Magnetic moments of AuPd2FeGe2 (Pnma)

The starting structure is that of MnPd3Ge2 (Pnma), with Mn replaced by Fe, and the Pd on one of its sites replaced by Au.

VASP relaxed the atoms and the lattice in PBE, with PBE PAW potentials (Fe_pv, Ge_d, Pd, Au), a 520 eV cutoff, Gaussian smearing of 0.1 eV and 4×9×2 k-points along the computed cell's own vectors. The spins are collinear and spin–orbit coupling is left out, so no moment has an orbital part. An atom's moment is the part within a sphere round it, so the atoms' moments needn't add up to the cell's. In a test, such moments on V to Ni lay typically 0.2 to 0.4 μB from measured ordered moments. In a test, a search of spin orders like the one below ended with antiparallel spins for three in four known antiferromagnets, and with parallel ones for seven in eight ferromagnets.

Computing times, on virtual CPUs of a shared server
Method | k-points | Work | Runs | Total CPU time
PBE (VASP) | 4×9×2 | 1 cell of 24 atoms, relaxed | 9 | 13 h
A total includes any relaxation, mostly from another method's geometry, and further runs for band edges, spin states, other properties or references, whose cells and meshes can differ.

The PBE formation energy is against the pure elements, each relaxed by the same method, and has no fitted corrections. In a test on known compounds, such values lay typically 0.05 eV per atom from measured enthalpies, and over 0.18 in one case of ten. It doesn't show whether the crystal is stable against other compounds.

Property | Method and value
Net spin moment of the 24-atom cell | PBE gives 0.00 μB
Formation energy | PBE gives −0.186 eV/atom
Volume | PBE gives 15.40 Å³ per atom

In PBE the state given has antiparallel spins that cancel, and no gap or one of under 0.1 eV. Its spins started with sizes of 3 μB on Fe. The crystal was first relaxed from a start with parallel spins, and two other patterns of signs were then tried at that geometry. The lower lay 3 meV per atom of Fe below the first state, so it was relaxed in its turn and is the one given. The first had parallel spins, with a net moment of 8.52 μB for this cell. So small a difference leaves the true order open. The relaxation kept the symmetry of the atoms and their starting spins. Any distortions of under 0.02 Å were then averaged out.

The crystal is orthorhombic (Pnma). Its 24-atom cell in JSON:
{"lattice_angstrom": [[7.2232, 0.0, 0.0], [0.0, 3.0045, 0.0], [0.0, 0.0, 17.033]], "species": ["Fe", "Fe", "Fe", "Fe", "Ge", "Ge", "Ge", "Ge", "Ge", "Ge", "Ge", "Ge", "Pd", "Pd", "Pd", "Pd", "Pd", "Pd", "Pd", "Pd", "Au", "Au", "Au", "Au"], "fractional": [[0.5708, 0.75, 0.2047], [0.0708, 0.75, 0.2953], [0.4292, 0.25, 0.7953], [0.9292, 0.25, 0.7047], [0.7254, 0.75, 0.0715], [0.2254, 0.75, 0.4285], [0.2746, 0.25, 0.9285], [0.7746, 0.25, 0.5715], [0.7638, 0.25, 0.3014], [0.2638, 0.25, 0.1986], [0.2362, 0.75, 0.6986], [0.7362, 0.75, 0.8014], [0.9384, 0.25, 0.4298], [0.4384, 0.25, 0.0702], [0.0616, 0.75, 0.5702], [0.5616, 0.75, 0.9298], [0.9129, 0.25, 0.1704], [0.4129, 0.25, 0.3296], [0.0871, 0.75, 0.8296], [0.5871, 0.75, 0.6704], [0.6111, 0.75, 0.445], [0.1111, 0.75, 0.055], [0.3889, 0.25, 0.555], [0.8889, 0.25, 0.945]]}

Spin moments in μB, in the same order of atoms:
PBE: 2.43 2.43 −2.43 −2.43 −0.03 −0.03 0.03 0.03 −0.07 −0.07 0.07 0.07 −0.02 −0.02 0.02 0.02 −0.04 −0.04 0.04 0.04 −0.01 −0.01 0.01 0.01